Crystal record: Ca8SnGeP2 (I4/mmm)

Ca8SnGeP2 was built from Ca4GeP (P4/mmm) by replacing 50% of the Ge by Sn in an ordered pattern.

We optimised the atoms and lattice with plane-wave r2SCAN in our DFT code, keeping the symmetry. For comparison we relaxed it with the hybrid HSE06 (our DFT code) and PBEsol (our DFT code).

Computing times, on virtual CPUs of a shared AMD EPYC server
Method | k-points | One run
r2SCAN (our DFT code) | 5×5×5 | 61 s on 1 CPU
r2SCAN (VASP) | 5×5×5 | not given
PBEsol (our DFT code) | 5×5×5 | 29 s on 1 CPU
r2SCAN+rVV10 (VASP) | 5×5×5 | not given
HSE06 (our DFT code) | 5×5×5 | 49 s on 8 CPUs
One run is the wall time to compute the 12-atom cell from scratch, at fixed geometry with those k-points, plus any analysis of its bands, orbitals and charges, which differs between methods.

The formation energy's elemental references include orthorhombic P. HSE06 tends to make a metal's bands too wide and its moments too large, so a GGA is often nearer to measurement. The density of states is a broadened average over interpolated bands, and can be 20% or more from the value at the Fermi level itself. The k-mesh alone can make changes of about 3% in the density of states, so its trend here is hardly resolved.

The crystal is tetragonal (I4/mmm). Its primitive cell in extended XYZ format, in Å:
12
Lattice="-5.0159 5.0159 0 -5.0159 -5.0159 0 5.0159 0 7.0678" pbc="T T T"
P -2.508 -2.508 3.534
P -2.508 2.508 3.534
Ca -5.016 -2.457 1.828
Ca -5.016 2.457 1.828
Ca 0 2.457 5.239
Ca 0 -2.457 5.239
Ca -7.473 0 1.828
Ca -2.559 0 1.828
Ca 2.457 0 5.239
Ca -2.457 0 5.239
Sn 0 0 0
Ge -5.016 0 0

Formation energy (eV/atom): r2SCAN gives −0.888, HSE06 gives −0.796, PBEsol gives −0.776
Volume per atom (Å³): r2SCAN gives 29.64, HSE06 gives 29.91, PBEsol gives 28.85
Bulk modulus (GPa): HSE06 gives 40, PBEsol gives 41
Density of states within 0.4 eV of E_F (states/eV per atom): r2SCAN gives 0.36, HSE06 gives 0.33, PBEsol gives 0.39

It has no band gap in r2SCAN, and the states at the Fermi level are mainly Ca d. It has none in HSE06 either. MN15-L in the program VASP has no result, as it failed a test of convergence.

At 0 K, r2SCAN finds no imaginary vibration at the zone centre. Its r2SCAN energy of mixing from Ca4GeP and Ca4SnP in the P4/mmm structure is +4 meV/atom.